Monoclinic Ag3Au5Sn8 from first principles

Ag3Au5Sn8 was derived from AuSn (P63/mmc) by replacing 37.5% of the Au by Ag in an ordered pattern.

The geometry is from r2SCAN (VASP, 450 eV cutoff) under symmetry constraints. Values from PBEsol (VASP) and the machine-learned potential SevenNet-l3i5 follow a separate relaxation.

Computing times, on virtual CPUs of a shared Intel Xeon server
Method | k-points | One run
r2SCAN (VASP) | 6×5×5 | 3.1 min on 16 CPUs
PBEsol (VASP) | 6×5×5 | 3.7 min on 8 CPUs
rMS-RPBEl (VASP) | 6×5×5 | 5.9 min on 8 CPUs
SevenNet-l3i5 | n/a | under 1 s on 1 CPU
One run is the wall time to compute the 16-atom cell from scratch, at fixed geometry with those k-points, plus any analysis of its bands, orbitals and charges, which differs between methods.

The density of states is a broadened average over interpolated bands, and can be 20% or more from the value at the Fermi level itself.

data_Ag3Au5Sn8
_symmetry_space_group_name_H-M 'C2/m'
_symmetry_Int_Tables_number 12
_cell_length_a 14.971
_cell_length_b 8.811
_cell_length_c 5.593
_cell_angle_alpha 90
_cell_angle_beta 90.05
_cell_angle_gamma 90
loop_
_atom_site_label
_atom_site_fract_x
_atom_site_fract_y
_atom_site_fract_z
Sn1 0.0811 0.2508 0.2533
Sn2 0.1686 0 0.7469
Sn3 0.3319 0 0.2557
Ag1 0.25 0.25 0
Au1 0 0 0
Au2 0 0.5 0
Au3 0.25 0.25 0.5
Ag2 0 0 0.5
Au4 0 0.5 0.5

Property | Method and value
Formation energy (eV/atom) | r2SCAN gives −0.060, PBEsol gives −0.146, SevenNet-l3i5 gives −0.117
Volume per atom (Å³) | r2SCAN gives 23.06, PBEsol gives 22.49, SevenNet-l3i5 gives 23.80
Bulk modulus (GPa) | SevenNet-l3i5 gives 65
Density of states within 0.4 eV of E_F (states/eV per atom) | r2SCAN gives 0.33, PBEsol gives 0.34

It has no band gap in r2SCAN.

At 0 K, SevenNet-l3i5 finds no imaginary vibration in a supercell of 32 atoms. Its r2SCAN energy of mixing from AuSn and AgSn in the P63/mmc structure is −10 meV/atom.